Relaxed structures: NaInO2

A uniaxial stress strained NaInO2 along [0001]. Positive strain is tensile. Indices refer to the conventional cell of the ordered crystal (R-3m). The atoms and the rest of the lattice relaxed, so that the only stress is the imposed one.

NaInO2 (R-3m), relaxed in PBE+D4 (VASP):
{"group": "R-3m", "cell": {"a": 3.265, "c": 16.415}, "sites": [["In", "3a", 0, 0, 0], ["Na", "3b", 0, 0, 0.5], ["O", "6c", 0, 0, 0.2611]]}

NaInO2 (R-3m), -0.75% uniaxial strain along [0001], relaxed in PBEsol (Quantum ESPRESSO):
{"group": "R-3m", "cell": {"a": 3.243, "c": 16.272}, "sites": [["In", "3a", 0, 0, 0], ["Na", "3b", 0, 0, 0.5], ["O", "6c", 0, 0, 0.262]]}

NaInO2 (R-3m), -0.75% uniaxial strain along [0001], relaxed in PBE+D4 (VASP):
{"group": "R-3m", "cell": {"a": 3.269, "c": 16.292}, "sites": [["In", "3a", 0, 0, 0], ["Na", "3b", 0, 0, 0.5], ["O", "6c", 0, 0, 0.2609]]}

NaInO2 (R-3m), -1.5% uniaxial strain along [0001], relaxed in PBEsol (Quantum ESPRESSO):
{"group": "R-3m", "cell": {"a": 3.246, "c": 16.149}, "sites": [["In", "3a", 0, 0, 0], ["Na", "3b", 0, 0, 0.5], ["O", "6c", 0, 0, 0.2617]]}

NaInO2 (R-3m), -1.5% uniaxial strain along [0001], relaxed in PBE+D4 (VASP):
{"group": "R-3m", "cell": {"a": 3.273, "c": 16.169}, "sites": [["In", "3a", 0, 0, 0], ["Na", "3b", 0, 0, 0.5], ["O", "6c", 0, 0, 0.2607]]}

NaInO2 (R-3m), -2.25% uniaxial strain along [0001], relaxed in PBEsol (Quantum ESPRESSO):
{"group": "R-3m", "cell": {"a": 3.251, "c": 16.026}, "sites": [["In", "3a", 0, 0, 0], ["Na", "3b", 0, 0, 0.5], ["O", "6c", 0, 0, 0.2615]]}

NaInO2 (R-3m), -2.25% uniaxial strain along [0001], relaxed in PBE+D4 (VASP):
{"group": "R-3m", "cell": {"a": 3.277, "c": 16.046}, "sites": [["In", "3a", 0, 0, 0], ["Na", "3b", 0, 0, 0.5], ["O", "6c", 0, 0, 0.2604]]}

NaInO2 (R-3m), -2.25% uniaxial strain along [0001], other dimensions held, relaxed in PBEsol (Quantum ESPRESSO):
{"group": "R-3m", "cell": {"a": 3.239, "c": 16.026}, "sites": [["In", "3a", 0, 0, 0], ["Na", "3b", 0, 0, 0.5], ["O", "6c", 0, 0, 0.2613]]}

NaInO2 (R-3m), -2.25% uniaxial strain along [0001], other dimensions held, relaxed in PBE+D4 (VASP):
{"group": "R-3m", "cell": {"a": 3.265, "c": 16.046}, "sites": [["In", "3a", 0, 0, 0], ["Na", "3b", 0, 0, 0.5], ["O", "6c", 0, 0, 0.2602]]}
